Relaxed structures: Ba3Au2

Hydrostatic pressure was applied to Ba3Au2. The atoms and the lattice relaxed at each pressure.

Ba3Au2 (R-3), at 1 GPa, relaxed in PBEsol:
{"group": "R-3", "cell": {"a": 9.803, "c": 18.663}, "sites": [["Au", "18f", 0.0221, 0.4093, 0.5686], ["Ba", "3a", 0, 0, 0], ["Ba", "6c", 0, 0, 0.2004], ["Ba", "18f", 0.0062, 0.7464, 0.5926]]}

Ba3Au2 (R-3), at 2 GPa, relaxed in PBEsol:
{"group": "R-3", "cell": {"a": 9.693, "c": 18.449}, "sites": [["Au", "18f", 0.0221, 0.41, 0.5685], ["Ba", "3a", 0, 0, 0], ["Ba", "6c", 0, 0, 0.201], ["Ba", "18f", 0.0042, 0.749, 0.5924]]}

Ba3Au2 (R-3), at 3 GPa, relaxed in PBEsol (doubtful):
{"group": "R-3", "cell": {"a": 9.6, "c": 18.261}, "sites": [["Au", "18f", 0.0223, 0.4106, 0.5683], ["Ba", "3a", 0, 0, 0], ["Ba", "6c", 0, 0, 0.2017], ["Ba", "18f", 0.0026, 0.751, 0.5923]]}
